Relaxed structures: Bi

In pure Bi, one Bi atom in 32 was replaced by As or Cd. All runs used one cell of 32 atoms, in which the atoms and the lattice relaxed.

Bi (R-3m), relaxed in LDA (VASP):
{"group": "R-3m", "cell": {"a": 4.507, "c": 11.576}, "sites": [["Bi", "6c", 0, 0, 0.2369]]}

Bi (R-3m), relaxed in HSE06 (our DFT code):
{"group": "R-3m", "cell": {"a": 4.514, "c": 12.268}, "sites": [["Bi", "6c", 0, 0, 0.2318]]}

Bi (R-3m), relaxed in HISS (our DFT code):
{"group": "R-3m", "cell": {"a": 4.494, "c": 12.352}, "sites": [["Bi", "6c", 0, 0, 0.2307]]}

As substituting for Bi in Bi (R-3m), 1 in 32, relaxed in r2SCAN (our DFT code):
{"group": "R3m", "cell": {"a": 18.048, "c": 12.385}, "sites": [["As", "3a", 0, 0, 0.2234], ["Bi", "3a", 0, 0, 0.7671], ["Bi", "9b", 0.0003, 0.5001, 0.7689], ["Bi", "9b", 0.0013, 0.5007, 0.2299], ["Bi", "9b", 0.0826, 0.1653, 0.4341], ["Bi", "9b", 0.0837, 0.1675, 0.8968], ["Bi", "9b", 0.1548, 0.0774, 0.1076], ["Bi", "9b", 0.1668, 0.0834, 0.5659], ["Bi", "18c", 0.0001, 0.2478, 0.2324], ["Bi", "18c", 0.0011, 0.2521, 0.7676]]}

As substituting for Bi in Bi (R-3m), 1 in 32, relaxed in PBEsol (our DFT code):
{"group": "R3m", "cell": {"a": 18.011, "c": 11.692}, "sites": [["As", "3a", 0, 0, 0.2314], ["Bi", "3a", 0, 0, 0.7624], ["Bi", "9b", 0.0001, 0.5, 0.7633], ["Bi", "9b", 0.0024, 0.5012, 0.2349], ["Bi", "9b", 0.0822, 0.1643, 0.4286], ["Bi", "9b", 0.0837, 0.1675, 0.9014], ["Bi", "9b", 0.1542, 0.0771, 0.1048], ["Bi", "9b", 0.1668, 0.0834, 0.5702], ["Bi", "18c", 0.0003, 0.2514, 0.7634], ["Bi", "18c", 0.0852, 0.4184, 0.9027]]}

As substituting for Bi in Bi (R-3m), 1 in 32, relaxed in HSE06 (our DFT code):
{"group": "R3m", "cell": {"a": 17.964, "c": 12.26}, "sites": [["As", "3a", 0, 0, 0.2249], ["Bi", "3a", 0, 0, 0.7667], ["Bi", "9b", 0.0002, 0.5001, 0.7684], ["Bi", "9b", 0.0015, 0.5007, 0.2302], ["Bi", "9b", 0.0825, 0.165, 0.4334], ["Bi", "9b", 0.0837, 0.1674, 0.8972], ["Bi", "9b", 0.1547, 0.0774, 0.1075], ["Bi", "9b", 0.1668, 0.0834, 0.5664], ["Bi", "18c", 0.0001, 0.2479, 0.2328], ["Bi", "18c", 0.0011, 0.252, 0.7671]]}

As substituting for Bi in Bi (R-3m), 1 in 32, relaxed in HISS (our DFT code):
{"group": "R3m", "cell": {"a": 17.884, "c": 12.35}, "sites": [["As", "3a", 0, 0, 0.2226], ["Bi", "3a", 0, 0, 0.768], ["Bi", "9b", 0.0003, 0.5001, 0.7697], ["Bi", "9b", 0.0012, 0.5006, 0.2292], ["Bi", "9b", 0.0827, 0.1653, 0.4347], ["Bi", "9b", 0.0837, 0.1675, 0.8962], ["Bi", "9b", 0.155, 0.0775, 0.1082], ["Bi", "9b", 0.1668, 0.0834, 0.5651], ["Bi", "18c", 0.0002, 0.2479, 0.2318], ["Bi", "18c", 0.0012, 0.252, 0.7683]]}

Cd substituting for Bi in Bi (R-3m), 1 in 32, relaxed in r2SCAN (our DFT code):
{"group": "R3m", "cell": {"a": 18.068, "c": 12.422}, "sites": [["Bi", "3a", 0, 0, 0.7699], ["Bi", "9b", 0.0004, 0.5002, 0.7686], ["Bi", "9b", 0.0013, 0.5007, 0.2343], ["Bi", "9b", 0.0827, 0.1653, 0.4316], ["Bi", "9b", 0.083, 0.166, 0.9006], ["Bi", "9b", 0.166, 0.083, 0.5633], ["Bi", "9b", 0.1701, 0.0851, 0.1052], ["Bi", "18c", 0.0825, 0.415, 0.8988], ["Bi", "18c", 0.0851, 0.417, 0.4368], ["Cd", "3a", 0, 0, 0.2057]]}

Cd substituting for Bi in Bi (R-3m), 1 in 32, relaxed in PBEsol (our DFT code):
{"group": "R3m", "cell": {"a": 18.05, "c": 11.517}, "sites": [["Bi", "3a", 0, 0, 0.7604], ["Bi", "9b", 0.0002, 0.5001, 0.7609], ["Bi", "9b", 0.0823, 0.1647, 0.4228], ["Bi", "9b", 0.0832, 0.1663, 0.9046], ["Bi", "9b", 0.1619, 0.081, 0.1007], ["Bi", "9b", 0.1656, 0.0828, 0.5684], ["Bi", "9b", 0.1675, 0.3349, 0.5768], ["Bi", "18c", 0.0836, 0.4157, 0.9034], ["Bi", "18c", 0.0852, 0.4165, 0.4286], ["Cd", "3a", 0, 0, 0.2452]]}

Cd substituting for Bi in Bi (R-3m), 1 in 32, relaxed in LDA (VASP) (doubtful: it relaxed to a cell whose proportions differ from the given one's by over 8%):
{"group": "R3m", "cell": {"a": 17.972, "c": 11.38}, "sites": [["Bi", "3a", 0, 0, 0.7598], ["Bi", "9b", 0.0001, 0.5, 0.7602], ["Bi", "9b", 0.082, 0.1639, 0.4211], ["Bi", "9b", 0.0833, 0.1665, 0.906], ["Bi", "9b", 0.1607, 0.0803, 0.1003], ["Bi", "9b", 0.1654, 0.0827, 0.5698], ["Bi", "9b", 0.1672, 0.3344, 0.5771], ["Bi", "18c", 0.0839, 0.4158, 0.9045], ["Bi", "18c", 0.085, 0.4165, 0.4272], ["Cd", "3a", 0, 0, 0.2467]]}

Cd substituting for Bi in Bi (R-3m), 1 in 32, relaxed in HSE06 (our DFT code):
{"group": "R3m", "cell": {"a": 17.981, "c": 12.305}, "sites": [["Bi", "3a", 0, 0, 0.7693], ["Bi", "9b", 0.0003, 0.5001, 0.7682], ["Bi", "9b", 0.0012, 0.5006, 0.2354], ["Bi", "9b", 0.0828, 0.1655, 0.4316], ["Bi", "9b", 0.083, 0.166, 0.901], ["Bi", "9b", 0.1661, 0.083, 0.5639], ["Bi", "9b", 0.1707, 0.0854, 0.1039], ["Bi", "18c", 0.0825, 0.415, 0.899], ["Bi", "18c", 0.0852, 0.4169, 0.4365], ["Cd", "3a", 0, 0, 0.2058]]}

Cd substituting for Bi in Bi (R-3m), 1 in 32, relaxed in HISS (our DFT code):
{"group": "R3m", "cell": {"a": 17.891, "c": 12.458}, "sites": [["Bi", "3a", 0, 0, 0.7714], ["Bi", "9b", 0.0005, 0.5003, 0.7702], ["Bi", "9b", 0.0016, 0.5008, 0.2334], ["Bi", "9b", 0.0828, 0.1656, 0.433], ["Bi", "9b", 0.083, 0.1661, 0.8997], ["Bi", "9b", 0.166, 0.083, 0.5626], ["Bi", "9b", 0.1716, 0.0858, 0.1051], ["Bi", "18c", 0.0825, 0.415, 0.898], ["Bi", "18c", 0.085, 0.4168, 0.4382], ["Cd", "3a", 0, 0, 0.1991]]}
